Relaxed structures: C8H9NSe

Biaxial strain was applied to C8H9NSe in the (001) plane. Positive strain is tensile. The atoms and the rest of the lattice relaxed, so that the only stress is the imposed one.

C8H9NSe (P-1), relaxed in rVV10:
{"group": "P-1", "cell": {"a": 6.036, "b": 7.887, "c": 8.642, "alpha": 93.14, "beta": 107.46, "gamma": 92.13}, "sites": [["C", "2i", 0.1496, 0.7958, 0.5132], ["C", "2i", 0.1766, 0.2264, 0.9708], ["C", "2i", 0.3329, 0.2502, 0.8657], ["C", "2i", 0.3652, 0.7078, 0.325], ["C", "2i", 0.3802, 0.411, 0.8176], ["C", "2i", 0.4095, 0.8697, 0.2776], ["C", "2i", 0.4401, 0.111, 0.8159], ["C", "2i", 0.471, 0.5674, 0.2769], ["H", "2i", 0.0635, 0.1098, 0.9314], ["H", "2i", 0.0666, 0.3345, 0.9692], ["H", "2i", 0.1601, 0.5532, 0.4231], ["H", "2i", 0.2126, 0.9268, 0.5096], ["H", "2i", 0.2798, 0.2143, 0.0983], ["H", "2i", 0.2978, 0.5213, 0.8525], ["H", "2i", 0.3239, 0.9794, 0.3105], ["H", "2i", 0.4035, 0.9847, 0.8508], ["H", "2i", 0.4383, 0.442, 0.3155], ["N", "2i", 0.2176, 0.6792, 0.4229], ["Se", "2i", 0.0329, 0.2461, 0.3557]]}

C8H9NSe (P-1), -0.75% biaxial strain in the (001) plane, relaxed in rVV10:
{"group": "P-1", "cell": {"a": 5.995, "b": 7.83, "c": 8.719, "alpha": 92.94, "beta": 106.97, "gamma": 92.18}, "sites": [["C", "2i", 0.1526, 0.7965, 0.5117], ["C", "2i", 0.1719, 0.2271, 0.9727], ["C", "2i", 0.3289, 0.2507, 0.8675], ["C", "2i", 0.3683, 0.7074, 0.3237], ["C", "2i", 0.377, 0.4127, 0.8193], ["C", "2i", 0.4131, 0.8705, 0.2761], ["C", "2i", 0.4358, 0.1103, 0.8176], ["C", "2i", 0.4739, 0.5658, 0.2756], ["H", "2i", 0.0578, 0.1101, 0.9343], ["H", "2i", 0.0618, 0.3363, 0.9717], ["H", "2i", 0.1604, 0.5524, 0.4218], ["H", "2i", 0.2181, 0.928, 0.5089], ["H", "2i", 0.2752, 0.2144, 0.0984], ["H", "2i", 0.295, 0.5239, 0.8545], ["H", "2i", 0.3274, 0.981, 0.3091], ["H", "2i", 0.3986, 0.983, 0.8525], ["H", "2i", 0.4408, 0.4396, 0.3143], ["N", "2i", 0.2199, 0.6791, 0.4216], ["Se", "2i", 0.0334, 0.2452, 0.3588]]}

C8H9NSe (P-1), +0.75% biaxial strain in the (001) plane, relaxed in rVV10:
{"group": "P-1", "cell": {"a": 6.085, "b": 7.945, "c": 8.555, "alpha": 93.11, "beta": 108.09, "gamma": 92.18}, "sites": [["C", "2i", 0.1473, 0.7951, 0.515], ["C", "2i", 0.1834, 0.2247, 0.9695], ["C", "2i", 0.3383, 0.2488, 0.8642], ["C", "2i", 0.3615, 0.7086, 0.3261], ["C", "2i", 0.3851, 0.4086, 0.816], ["C", "2i", 0.4054, 0.8695, 0.2789], ["C", "2i", 0.445, 0.111, 0.8144], ["C", "2i", 0.4667, 0.5695, 0.2782], ["H", "2i", 0.0712, 0.3305, 0.9653], ["H", "2i", 0.0738, 0.1073, 0.9308], ["H", "2i", 0.1591, 0.5544, 0.4244], ["H", "2i", 0.2084, 0.9254, 0.5107], ["H", "2i", 0.2869, 0.2158, 0.0995], ["H", "2i", 0.3028, 0.5178, 0.8506], ["H", "2i", 0.3204, 0.9783, 0.3116], ["H", "2i", 0.4087, 0.9854, 0.8493], ["H", "2i", 0.4341, 0.445, 0.3167], ["N", "2i", 0.2151, 0.6796, 0.4241], ["Se", "2i", 0.0311, 0.2472, 0.3519]]}

C8H9NSe (P-1), +1.5% biaxial strain in the (001) plane, relaxed in rVV10:
{"group": "P-1", "cell": {"a": 6.131, "b": 8.004, "c": 8.471, "alpha": 92.91, "beta": 108.69, "gamma": 92.17}, "sites": [["C", "2i", 0.1453, 0.7943, 0.5161], ["C", "2i", 0.1884, 0.2232, 0.9683], ["C", "2i", 0.3422, 0.2474, 0.8628], ["C", "2i", 0.3586, 0.7095, 0.3269], ["C", "2i", 0.3891, 0.4063, 0.8147], ["C", "2i", 0.4028, 0.8695, 0.2799], ["C", "2i", 0.4481, 0.1108, 0.8131], ["C", "2i", 0.4632, 0.5716, 0.2791], ["H", "2i", 0.0747, 0.3272, 0.9617], ["H", "2i", 0.0814, 0.1056, 0.9301], ["H", "2i", 0.158, 0.5557, 0.4251], ["H", "2i", 0.2052, 0.9237, 0.5115], ["H", "2i", 0.2919, 0.2162, 0.1007], ["H", "2i", 0.3072, 0.5145, 0.8491], ["H", "2i", 0.3187, 0.9775, 0.3126], ["H", "2i", 0.4115, 0.986, 0.8478], ["H", "2i", 0.4302, 0.4478, 0.3174], ["N", "2i", 0.2129, 0.6801, 0.4248], ["Se", "2i", 0.0301, 0.2485, 0.3494]]}

C8H9NSe (P-1), +1.5% biaxial strain in the (001) plane, other dimensions held, relaxed in rVV10:
{"group": "P-1", "cell": {"a": 6.131, "b": 8.008, "c": 8.65, "alpha": 93.11, "beta": 107.68, "gamma": 92.18}, "sites": [["C", "2i", 0.1468, 0.7941, 0.5132], ["C", "2i", 0.1852, 0.2247, 0.9668], ["C", "2i", 0.34, 0.2487, 0.8627], ["C", "2i", 0.3612, 0.7087, 0.3262], ["C", "2i", 0.3868, 0.4074, 0.8151], ["C", "2i", 0.4048, 0.8684, 0.2794], ["C", "2i", 0.4462, 0.112, 0.8132], ["C", "2i", 0.4659, 0.5708, 0.2784], ["H", "2i", 0.0737, 0.3296, 0.9625], ["H", "2i", 0.0768, 0.1081, 0.9286], ["H", "2i", 0.16, 0.5555, 0.424], ["H", "2i", 0.2073, 0.9234, 0.5092], ["H", "2i", 0.2864, 0.2158, 0.0951], ["H", "2i", 0.305, 0.5157, 0.8497], ["H", "2i", 0.3204, 0.9764, 0.312], ["H", "2i", 0.4103, 0.9874, 0.8477], ["H", "2i", 0.4335, 0.447, 0.3164], ["N", "2i", 0.2154, 0.6797, 0.4234], ["Se", "2i", 0.0323, 0.2483, 0.3559]]}
